Sr2Sc (I4/mmm)

Sr2Sc was built from Sr2Ca (I4/mmm) by replacing Ca by Sc.

How was it computed?
Structure relaxed by PBEsol in our DFT code. Relaxed separately: the machine-learned potential MACE-MPA-0.

Computing times, on virtual CPUs of a shared AMD EPYC server
Method | k-points | One run
PBEsol (our DFT code) | 8×8×8 | 16 s on 1 CPU
OFR2 (VASP) | 8×8×8 | not given
rSCAN (VASP) | 8×8×8 | not given
HSE06 (our DFT code) | 7×7×7 | 30 s on 4 CPUs
HISS (our DFT code) | 7×7×7 | 29 s on 4 CPUs
MACE-MPA-0 | n/a | under 1 s on 1 CPU
One run is the wall time to compute the 3-atom cell from scratch, at fixed geometry with those k-points, plus any analysis of its bands, orbitals and charges, which differs between methods.

The plasma energy is the unscreened one, from the bands' slopes on the Fermi surface, which was sampled on a fine grid of its own, and not on the k-mesh. It is not the plasmon's energy, which is shifted by transitions between bands. Among metals that have been measured, Drude fits to optical data mostly come within 10% of such values for simple and noble metals. They are up to about 40% lower for transition metals and their compounds, and lower still for strongly correlated ones. The mean over directions is a root mean square. The product ρλ of resistivity and mean free path follows from the Fermi surface alone, which was sampled on a fine grid of its own, and not on the k-mesh. It assumes one mean free path λ for all electrons, and gives neither ρ nor λ by itself. The smaller it is, the less resistivity a thin film's or wire's surfaces add. As a guide to real films it is rough: among metals that have been measured, fits to resistivity against thickness match it for some, and are larger for most, at times tenfold. The mean over directions is a harmonic one, and can be far from the value in any one direction: here the values in the basal plane and along c differ by a factor of up to 2.4.

Where are the atoms?
The crystal is tetragonal (I4/mmm). Its primitive cell in extended XYZ format, in Å:
3
Lattice="0 -4.0689 0 -4.0689 0 0 2.0344 -2.0344 -7.1273" pbc="T T T"
Sc 0 0 0
Sr -2.034 -2.034 -2.114
Sr 0 -4.069 -5.013

What is known of its stability?
At 0 K, PBEsol finds no imaginary vibration in a supercell of 81 atoms. In PBEsol it is unstable against its elements.

What does the calculation predict?
Property | Method and value
Formation energy (eV/atom) | PBEsol gives 0.283, MACE-MPA-0 gives 0.274
Volume per atom (Å³) | PBEsol gives 39.33, MACE-MPA-0 gives 41.50
Drude plasma energy (mean over directions), in eV | PBEsol gives 1.68
Resistivity times mean free path, ρλ (mean over directions), in 10⁻¹⁶ Ω m² | PBEsol gives 29.1

It has no band gap in PBEsol, and the states at the Fermi level are mainly Sc d and Sr d. It has none in HSE06 or HISS either. With a finer grid through the Fermi surface, PBEsol gives a Drude plasma energy (mean over directions) of 1.72 eV. Local-orbital LDA in the program SIESTA disagrees on the volume per atom, giving 35.93 Å³.